Relaxed structures: SrAg2GaSn

In SrAg2GaSn, one Ag atom in 10 was replaced by Cu, Zn or In. All runs used one cell of 25 atoms, in which the atoms and the lattice relaxed.

SrAg2GaSn (I4mm), relaxed in PBEsol:
{"group": "I4mm", "cell": {"a": 4.609, "c": 10.795}, "sites": [["Ag", "4b", 0, 0.5, 0.2588], ["Ga", "2a", 0, 0, 0.3727], ["Sn", "2a", 0, 0, 0.6191], ["Sr", "2a", 0, 0, 0.0002]]}

Cu substituting for Ag in SrAg2GaSn (I4mm), 1 in 10, relaxed in r2SCAN:
25
Lattice="2.3235 -6.9624 5.4149 6.9669 2.3196 -5.4149 6.9669 2.3196 5.4149" pbc="T T T"
Ag 6.924 -0.008 -2.79
Ag 9.227 2.313 -2.788
Sr 4.647 -0.009 0.032
Sr 9.29 -0.001 -0.027
Ga 7.002 -2.353 1.315
Ga 11.577 2.35 1.315
Ga 2.323 -2.321 1.394
Ga 11.766 -2.303 1.446
Ag 6.968 -4.642 2.606
Ag 4.688 -2.315 2.625
Ag 9.346 -2.332 2.597
Ag 7.001 -0.064 2.599
Ag 11.578 0.061 2.599
Ag 9.234 2.329 2.597
Sn 13.941 -0.103 4.043
Sn 4.639 0.1 4.043
Sn 9.29 -0.001 4.144
Sn 4.679 -4.641 4.174
Sn 9.257 -4.644 4.174
Sr 6.966 -2.314 5.446
Sr 11.602 -2.319 5.394
Sr 6.977 2.316 5.394
Ga 9.136 -4.662 6.861
Ag 9.353 -2.316 8.041
Cu 6.968 -4.642 8.058

Cu substituting for Ag in SrAg2GaSn (I4mm), 1 in 10, relaxed in PBEsol:
25
Lattice="2.2984 -6.8875 5.3688 6.8913 2.2946 -5.3688 6.8913 2.2946 5.3688" pbc="T T T"
Ag 6.85 -0.005 -2.767
Ag 9.129 2.292 -2.768
Sr 4.597 -0.008 0.031
Sr 9.189 -0.002 -0.029
Ga 6.926 -2.326 1.314
Ga 11.452 2.322 1.314
Ga 2.298 -2.296 1.396
Ga 11.629 -2.278 1.438
Ag 6.892 -4.593 2.582
Ag 4.636 -2.292 2.602
Ag 9.241 -2.303 2.572
Ag 6.927 -0.06 2.577
Ag 11.451 0.057 2.577
Ag 9.137 2.3 2.572
Sn 13.788 -0.098 4.007
Sn 4.59 0.095 4.007
Sn 4.628 -4.595 4.133
Sn 9.157 -4.59 4.133
Sn 9.189 -0.002 4.11
Sr 11.479 -2.294 5.348
Sr 6.899 2.291 5.348
Sr 6.889 -2.29 5.399
Ga 9.047 -4.613 6.807
Cu 6.892 -4.593 7.983
Ag 9.249 -2.295 7.97

Zn substituting for Ag in SrAg2GaSn (I4mm), 1 in 10, relaxed in r2SCAN:
25
Lattice="2.3191 -6.9535 5.4659 6.9589 2.3183 -5.4659 6.9589 2.3183 5.4659" pbc="T T T"
Ag 6.949 -0.039 -2.823
Ag 9.258 2.308 -2.825
Sn 6.948 2.303 -1.295
Sr 0.011 0.002 0.006
Sr 4.64 0.003 0.007
Sr 9.278 0.001 -0.001
Ga 2.319 -2.318 1.382
Ga 6.978 -2.328 1.375
Ga 11.661 -2.31 1.382
Ga 11.579 2.329 1.375
Ag 6.958 -4.635 2.634
Ag 4.648 -2.278 2.643
Ag 9.325 -2.32 2.637
Ag 6.976 -0.026 2.634
Ag 11.581 0.027 2.634
Ag 9.231 2.321 2.637
Sn 4.65 -4.62 4.171
Sn 13.919 -0.059 4.162
Sn 9.278 0.001 4.177
Sn 4.637 0.06 4.162
Sr 6.957 -2.321 5.473
Sr 11.587 -2.319 5.471
Ga 9.215 -4.642 6.848
Zn 6.958 -4.635 8.097
Ag 9.299 -2.306 8.107

Zn substituting for Ag in SrAg2GaSn (I4mm), 1 in 10, relaxed in PBEsol:
25
Lattice="2.2951 -6.882 5.4111 6.887 2.2946 -5.4111 6.887 2.2946 5.4111" pbc="T T T"
Ag 6.877 -0.041 -2.795
Ag 9.172 2.29 -2.798
Sn 6.879 2.28 -1.294
Sr 0.01 0.002 0.007
Sr 4.592 0.004 0.003
Sr 9.182 0.001 -0.005
Ga 2.295 -2.294 1.384
Ga 6.907 -2.295 1.378
Ga 11.531 -2.288 1.369
Ga 11.458 2.297 1.378
Ag 6.886 -4.588 2.603
Ag 4.6 -2.252 2.616
Ag 9.227 -2.292 2.609
Ag 6.902 -0.012 2.61
Ag 11.463 0.014 2.61
Ag 9.137 2.294 2.609
Sn 4.599 -4.573 4.117
Sn 13.772 -0.056 4.122
Sn 9.182 0.001 4.135
Sn 4.593 0.058 4.122
Sr 6.885 -2.298 5.414
Sr 11.467 -2.295 5.418
Ga 9.129 -4.593 6.781
Zn 6.886 -4.588 8.004
Ag 9.193 -2.289 8.024

In substituting for Ag in SrAg2GaSn (I4mm), 1 in 10, relaxed in r2SCAN:
25
Lattice="2.3201 -6.9602 5.5495 6.9626 2.3209 -5.5495 6.9626 2.3209 5.5495" pbc="T T T"
Sr 6.971 2.317 -5.504
Ag 7.003 -0.056 -2.882
Ag 9.302 2.295 -2.88
Sn 6.976 2.293 -1.355
Sr 4.628 -0.002 -0.052
Sr 9.283 0.001 0.039
Ga 11.513 -2.327 1.319
Ga 7.053 2.329 1.319
Ga 2.321 -2.32 1.354
Ga 6.946 -2.321 1.454
Ga 11.62 2.323 1.454
Ag 6.962 -4.64 2.689
Ag 4.601 -2.263 2.667
Ag 9.291 -2.318 2.702
Ag 6.953 0.008 2.68
Ag 11.614 -0.006 2.68
Ag 9.276 2.32 2.702
Sn 4.628 -4.612 4.195
Sn 9.283 0.001 4.223
Sn 4.635 -0.035 4.329
Sn 13.931 0.037 4.329
Sr 6.976 -2.317 5.498
Sr 11.595 -2.315 5.595
In 6.962 -4.64 8.195
Ag 9.265 -2.293 8.219

In substituting for Ag in SrAg2GaSn (I4mm), 1 in 10, relaxed in PBEsol:
25
Lattice="2.2981 -6.8894 5.4914 6.892 2.2957 -5.4914 6.892 2.2957 5.4914" pbc="T T T"
Sr 6.898 2.29 -5.448
Ag 6.935 -0.066 -2.856
Ag 9.223 2.277 -2.856
Sn 6.914 2.258 -1.354
Sr 4.579 -0.001 -0.057
Sr 9.19 -0.001 0.042
Ga 2.298 -2.297 1.346
Ga 11.384 -2.313 1.304
Ga 6.996 2.311 1.304
Ga 6.877 -2.288 1.461
Ga 11.502 2.286 1.461
Ag 4.552 -2.232 2.635
Ag 6.893 -4.594 2.661
Ag 9.195 -2.302 2.677
Ag 6.871 0.028 2.655
Ag 11.508 -0.03 2.655
Ag 9.185 2.3 2.677
Sn 4.574 -4.556 4.137
Sn 9.19 -0.001 4.167
Sn 4.589 -0.041 4.291
Sn 13.791 0.039 4.291
Sr 6.909 -2.297 5.434
Sr 11.482 -2.292 5.534
In 6.893 -4.594 8.099
Ag 9.156 -2.279 8.127
